Relaxed structures: Pt3Cu

A uniaxial stress strained Pt3Cu along [001]. Positive strain is tensile. Indices refer to the conventional cell of the ordered crystal (Pmmm). On the cubic axes of the simpler crystal in which Cu and Pt aren't told apart, [001] is of the type <110>. The atoms and the rest of the lattice relaxed, so that the only stress is the imposed one.

Pt3Cu (Pmmm), -2.4% uniaxial strain along [001], relaxed in PBE (Quantum ESPRESSO) (doubtful):
{"group": "Pmmm", "cell": {"a": 2.773, "b": 3.962, "c": 5.352}, "sites": [["Cu", "1h", 0.5, 0.5, 0.5], ["Pt", "1f", 0.5, 0.5, 0], ["Pt", "2q", 0, 0, 0.2543]]}

Pt3Cu (Pmmm), -1.2% uniaxial strain along [001], relaxed in PBE (Quantum ESPRESSO) (doubtful):
{"group": "Pmmm", "cell": {"a": 2.768, "b": 3.934, "c": 5.417}, "sites": [["Cu", "1h", 0.5, 0.5, 0.5], ["Pt", "1f", 0.5, 0.5, 0], ["Pt", "2q", 0, 0, 0.2551]]}

Pt3Cu (Pmmm), +1.2% uniaxial strain along [001], relaxed in PBE (Quantum ESPRESSO) (doubtful):
{"group": "Pmmm", "cell": {"a": 2.761, "b": 3.877, "c": 5.549}, "sites": [["Cu", "1h", 0.5, 0.5, 0.5], ["Pt", "1f", 0.5, 0.5, 0], ["Pt", "2q", 0, 0, 0.257]]}

Pt3Cu (Pmmm), +2.4% uniaxial strain along [001], relaxed in PBE (Quantum ESPRESSO) (doubtful):
{"group": "Pmmm", "cell": {"a": 2.756, "b": 3.843, "c": 5.615}, "sites": [["Cu", "1h", 0.5, 0.5, 0.5], ["Pt", "1f", 0.5, 0.5, 0], ["Pt", "2q", 0, 0, 0.2581]]}

Pt3Cu (Pmmm), +2.4% uniaxial strain along [001], other dimensions held, relaxed in PBE (Quantum ESPRESSO) (doubtful):
{"group": "Pmmm", "cell": {"a": 2.764, "b": 3.907, "c": 5.615}, "sites": [["Cu", "1h", 0.5, 0.5, 0.5], ["Pt", "1f", 0.5, 0.5, 0], ["Pt", "2q", 0, 0, 0.257]]}
